Orthorhombic NbSnS4 from first principles

The starting structure is that of SnO2 (P4_2/mnm), with half of the Sn replaced by Nb and O replaced by S in one ordered arrangement.

VASP relaxed the cell in PBEsol, with PBE PAW potentials (S, Nb_sv, Sn_d), a 500 eV cutoff, Gaussian smearing of 0.1 eV. A copy was also relaxed with the machine-learned potential MACE-MPA-0.

Computing times, on virtual CPUs of a shared server
Method | k-points | One run
PBEsol (VASP) | 6×6×10 | 2.1 min on 1 CPU
SCAN (VASP) | 6×6×10 | 4.9 min on 1 CPU
MACE-MPA-0 | n/a | under 1 s on 1 CPU
One run is the wall time to compute the 6-atom cell from scratch, at fixed geometry with those k-points, plus any analysis of its bands, orbitals and charges, which differs between methods.

A machine-learned potential finds that this structure, once disturbed, distorts and gains at least 48 meV per atom. The density of states is a broadened average over interpolated bands, and can be 20% or more from the value at the Fermi level itself. The formation energy's elemental references include the S8 molecule.

The crystal is orthorhombic, Cmmm (No. 65), with a = 8.324 Å, b = 8.465 Å, c = 3.689 Å. Its sites are S 4h (0.208, 0, 1/2), 4i (0, 0.308, 0); Nb 2c (0, 1/2, 1/2); Sn 2a (0, 0, 0).

At 0 K, MACE-MPA-0 finds it unstable, with imaginary vibration at the zone centre (down to 59i cm⁻¹).

Method | Formation energy (eV/atom) | Volume per atom (Å³) | Density of states at E_F (states/eV per atom)
PBEsol | −0.579 | 21.66 | 0.33
MACE-MPA-0 | −0.523 | 22.48 | n/a

It has no band gap in PBEsol, and the states at the Fermi level are mainly Nb d and S p.